Relaxed structures: LiBH4

One point defect at a time was put into LiBH4: Li vacancy; Cu interstitial. The perfect cell has 48 atoms. Its lattice was held, and the atoms relaxed.

LiBH4 (Ama2), relaxed in PBEsol:
{"group": "Ama2", "cell": {"a": 6.181, "b": 5.611, "c": 5.565}, "sites": [["B", "4b", 0.25, 0.2652, 0.2446], ["H", "4b", 0.25, 0.2257, 0.0282], ["H", "4b", 0.25, 0.4838, 0.2527], ["H", "8c", 0.0886, 0.1797, 0.341], ["Li", "4a", 0, 0, 0.9934]]}

A neutral Li vacancy in LiBH4 (Ama2), 48-atom cell, spin-polarized, relaxed in PBEsol:
{"group": "C2", "cell": {"a": 11.222, "b": 11.131, "c": 8.348, "beta": 132.23}, "sites": [["B", "4c", 0.0053, 0.3784, 0.7408], ["B", "4c", 0.0054, 0.8726, 0.7522], ["B", "4c", 0.2469, 0.6402, 0.7534], ["B", "4c", 0.249, 0.6158, 0.2698], ["H", "4c", 0.0088, 0.9754, 0.2016], ["H", "4c", 0.0149, 0.4866, 0.2606], ["H", "4c", 0.0379, 0.3308, 0.8995], ["H", "4c", 0.0462, 0.8053, 0.8976], ["H", "4c", 0.1091, 0.8933, 0.7419], ["H", "4c", 0.1161, 0.3297, 0.4226], ["H", "4c", 0.1185, 0.3732, 0.7482], ["H", "4c", 0.1196, 0.8359, 0.4228], ["H", "4c", 0.1254, 0.6014, 0.5778], ["H", "4c", 0.1276, 0.112, 0.207], ["H", "4c", 0.1287, 0.0751, 0.5559], ["H", "4c", 0.1391, 0.6256, 0.2683], ["H", "4c", 0.2128, 0.5522, 0.1223], ["H", "4c", 0.2269, 0.2192, 0.7537], ["H", "4c", 0.2428, 0.2513, 0.2505], ["H", "4c", 0.2447, 0.1028, 0.1018], ["Li", "2a", 0, 0.5009, 0], ["Li", "2b", 0, 0.2459, 0.5], ["Li", "2b", 0, 0.7646, 0.5], ["Li", "4c", 0.245, 0.2609, 0.9996], ["Li", "4c", 0.249, 0.0032, 0.4767]]}
